Relaxed structures: CoCu

Films of CoCu with (11-20) faces were cut to different thicknesses. Each has the bulk's composition, and bare surfaces. The in-plane lattice was held at the bulk's, and all atoms relaxed.

The (11-20) surface of CoCu (P-6m2), 3.7 Å film, spin-polarized, relaxed in PBE (GPAW):
6
Lattice="4.26 0 0 0 4.3359 0 0 0 15.4989" pbc="T T F"
Cu 0 2.131 6.508
Co 2.13 0.777 6.668
Co 2.13 2.924 7.749
Cu 0 4.267 7.749
Co 2.13 0.777 8.831
Cu 0 2.131 8.991

The (11-20) surface of CoCu (P-6m2), 5.0 Å film, spin-polarized, relaxed in PBE (GPAW):
8
Lattice="4.26 0 0 0 4.3359 0 0 0 16.7483" pbc="T T F"
Cu 0 2.138 6.518
Co 2.13 0.792 6.697
Co 2.13 2.901 7.711
Cu 0 4.286 7.682
Co 2.13 0.733 9.038
Cu 0 2.118 9.066
Co 2.13 2.96 10.051
Cu 0 4.306 10.23

The (11-20) surface of CoCu (P-6m2), 6.2 Å film, spin-polarized, relaxed in PBE (GPAW):
10
Lattice="4.26 0 0 0 4.3359 0 0 0 17.9977" pbc="T T F"
Cu 0 2.147 6.494
Co 2.13 0.787 6.682
Co 2.13 2.902 7.743
Cu 0 4.297 7.68
Co 2.13 0.714 8.999
Cu 0 2.145 8.999
Co 2.13 2.902 10.255
Cu 0 4.297 10.318
Co 2.13 0.787 11.316
Cu 0 2.147 11.504

The (11-20) surface of CoCu (P-6m2), 7.5 Å film, spin-polarized, relaxed in PBE (GPAW):
12
Lattice="4.26 0 0 0 4.3359 0 0 0 19.2472" pbc="T T F"
Cu 0 2.146 6.493
Co 2.13 0.792 6.713
Co 2.13 2.912 7.722
Cu 0 4.295 7.675
Co 2.13 0.722 9.049
Cu 0 2.14 8.992
Co 2.13 2.89 10.198
Cu 0 4.307 10.255
Co 2.13 0.744 11.525
Cu 0 2.127 11.572
Co 2.13 2.96 12.534
Cu 0 4.314 12.754
